Relaxed structures: Ba2PdSn3

One point defect at a time was put into Ba2PdSn3: Pd vacancy; Ba vacancy (next to 4 Pd and 8 Sn). The perfect cell has 24 atoms. Its lattice was held, and the atoms relaxed.

Ba2PdSn3 (Fmmm), relaxed in r2SCAN (VASP):
{"group": "Fmmm", "cell": {"a": 9.53, "b": 10.115, "c": 16.521}, "sites": [["Ba", "8f", 0.25, 0.25, 0.25], ["Ba", "8h", 0, 0.2487, 0], ["Pd", "8i", 0, 0, 0.1672], ["Sn", "8i", 0, 0, 0.3268], ["Sn", "16n", 0.2405, 0, 0.0864]]}

Ba2PdSn3 (Fmmm), relaxed in PBEsol (VASP):
{"group": "Fmmm", "cell": {"a": 9.456, "b": 9.852, "c": 16.381}, "sites": [["Ba", "8f", 0.25, 0.25, 0.25], ["Ba", "8h", 0, 0.2473, 0], ["Pd", "8i", 0, 0, 0.1668], ["Sn", "8i", 0, 0, 0.3267], ["Sn", "16n", 0.2411, 0, 0.0864]]}

A neutral Pd vacancy in Ba2PdSn3 (Fmmm), 24-atom cell, relaxed in r2SCAN (VASP):
23
Lattice="9.5295 0 0 0 5.0574 -8.2604 0 5.0574 8.2604" pbc="T T T"
Sn 2.291 5.057 -6.828
Sn 7.238 5.057 -6.828
Pd 0 5.057 -5.511
Sn 4.765 5.057 -5.371
Sn 0 5.057 -2.888
Pd 4.765 5.057 -2.736
Sn 2.456 5.057 -1.418
Sn 7.073 5.057 -1.418
Ba 0 2.517 -0.015
Ba 4.765 2.538 -0.011
Ba 0 7.598 -0.015
Ba 4.765 7.576 -0.011
Sn 2.482 5.057 1.429
Sn 7.048 5.057 1.429
Sn 0 5.057 2.821
Ba 2.365 2.54 4.142
Ba 7.164 2.54 4.142
Ba 2.365 7.575 4.142
Ba 7.164 7.575 4.142
Sn 4.765 5.057 5.394
Pd 0 5.057 5.486
Sn 2.308 5.057 6.842
Sn 7.222 5.057 6.842

A neutral Pd vacancy in Ba2PdSn3 (Fmmm), 24-atom cell, relaxed in PBEsol (VASP):
23
Lattice="9.4557 0 0 0 4.9259 -8.1906 0 4.9259 8.1906" pbc="T T T"
Sn 2.282 4.926 -6.773
Sn 7.173 4.926 -6.773
Pd 0 4.926 -5.464
Sn 4.728 4.926 -5.325
Ba 2.334 2.464 -4.079
Ba 7.122 2.464 -4.079
Ba 2.334 7.388 -4.079
Ba 7.122 7.388 -4.079
Sn 0 4.926 -2.85
Pd 4.728 4.926 -2.71
Sn 2.437 4.926 -1.394
Sn 7.018 4.926 -1.394
Ba 0 2.435 -0.006
Ba 4.728 2.474 -0.034
Ba 0 7.416 -0.006
Ba 4.728 7.378 -0.034
Sn 2.488 4.926 1.44
Sn 6.967 4.926 1.44
Sn 0 4.926 2.801
Sn 4.728 4.926 5.296
Pd 0 4.926 5.447
Sn 2.298 4.926 6.771
Sn 7.157 4.926 6.771

A neutral Ba vacancy (next to 4 Pd and 8 Sn) in Ba2PdSn3 (Fmmm), 24-atom cell, relaxed in r2SCAN (VASP):
{"group": "C222", "cell": {"a": 10.115, "b": 16.521, "c": 9.53}, "sites": [["Ba", "2a", 0, 0, 0], ["Ba", "2b", 0, 0.5, 0], ["Ba", "2d", 0, 0, 0.5], ["Ba", "8l", 0.0057, 0.2531, 0.7501], ["Pd", "8l", 0.2406, 0.0866, 0.7571], ["Sn", "8l", 0.2413, 0.4277, 0.2579], ["Sn", "8l", 0.2473, 0.1622, 0.5113], ["Sn", "8l", 0.2475, 0.1629, 0.0008]]}

A neutral Ba vacancy (next to 4 Pd and 8 Sn) in Ba2PdSn3 (Fmmm), 24-atom cell, relaxed in PBEsol (VASP):
{"group": "C222", "cell": {"a": 9.852, "b": 16.381, "c": 9.456}, "sites": [["Ba", "2a", 0, 0, 0], ["Ba", "2b", 0, 0.5, 0], ["Ba", "2d", 0, 0, 0.5], ["Ba", "8l", 0.0072, 0.2521, 0.7508], ["Pd", "8l", 0.2404, 0.0873, 0.7576], ["Sn", "8l", 0.2394, 0.4283, 0.2584], ["Sn", "8l", 0.2467, 0.163, 0.002], ["Sn", "8l", 0.2488, 0.162, 0.5112]]}
